Relaxed structures: In4AlN5

Biaxial strain was applied to In4AlN5 in the (001) plane. Positive strain is tensile. Indices refer to the conventional cell of the ordered crystal (C2/m). On the cubic axes of the simpler crystal in which Al and In aren't told apart, (001) is of the type {311}. The atoms and the rest of the lattice relaxed, so that the only stress is the imposed one.

In4AlN5 (C2/m), -2% biaxial strain in the (001) plane, relaxed in PBEsol (VASP):
{"group": "C2/m", "cell": {"a": 10.461, "b": 3.141, "c": 7.93, "beta": 118.26}, "sites": [["Al", "2c", 0, 0, 0.5], ["In", "4i", 0.0998, 0.5, 0.8944], ["In", "4i", 0.2001, 0, 0.306], ["N", "2a", 0, 0, 0], ["N", "4i", 0.0904, 0.5, 0.4127], ["N", "4i", 0.1896, 0, 0.7814]]}

In4AlN5 (C2/m), -1% biaxial strain in the (001) plane, relaxed in PBEsol (VASP):
{"group": "C2/m", "cell": {"a": 10.568, "b": 3.173, "c": 7.911, "beta": 118.87}, "sites": [["Al", "2c", 0, 0, 0.5], ["In", "4i", 0.0999, 0.5, 0.8945], ["In", "4i", 0.2004, 0, 0.3056], ["N", "2a", 0, 0, 0], ["N", "4i", 0.0905, 0.5, 0.4124], ["N", "4i", 0.1894, 0, 0.7816]]}

In4AlN5 (C2/m), +1% biaxial strain in the (001) plane, relaxed in PBEsol (VASP):
{"group": "C2/m", "cell": {"a": 10.782, "b": 3.237, "c": 7.893, "beta": 120.18}, "sites": [["Al", "2c", 0, 0, 0.5], ["In", "4i", 0.1001, 0.5, 0.895], ["In", "4i", 0.201, 0, 0.3047], ["N", "2a", 0, 0, 0], ["N", "4i", 0.0906, 0.5, 0.412], ["N", "4i", 0.1889, 0, 0.7822]]}

In4AlN5 (C2/m), +2% biaxial strain in the (001) plane, relaxed in PBEsol (VASP):
{"group": "C2/m", "cell": {"a": 10.889, "b": 3.269, "c": 7.893, "beta": 120.87}, "sites": [["Al", "2c", 0, 0, 0.5], ["In", "4i", 0.1002, 0.5, 0.8952], ["In", "4i", 0.2013, 0, 0.3044], ["N", "2a", 0, 0, 0], ["N", "4i", 0.0907, 0.5, 0.412], ["N", "4i", 0.1886, 0, 0.7825]]}

In4AlN5 (C2/m), +2% biaxial strain in the (001) plane, other dimensions held, relaxed in PBEsol (VASP):
{"group": "C2/m", "cell": {"a": 10.889, "b": 3.269, "c": 7.938, "beta": 120.01}, "sites": [["Al", "2c", 0, 0, 0.5], ["In", "4i", 0.0993, 0.5, 0.8938], ["In", "4i", 0.2016, 0, 0.3047], ["N", "2a", 0, 0, 0], ["N", "4i", 0.0911, 0.5, 0.4122], ["N", "4i", 0.1879, 0, 0.7816]]}
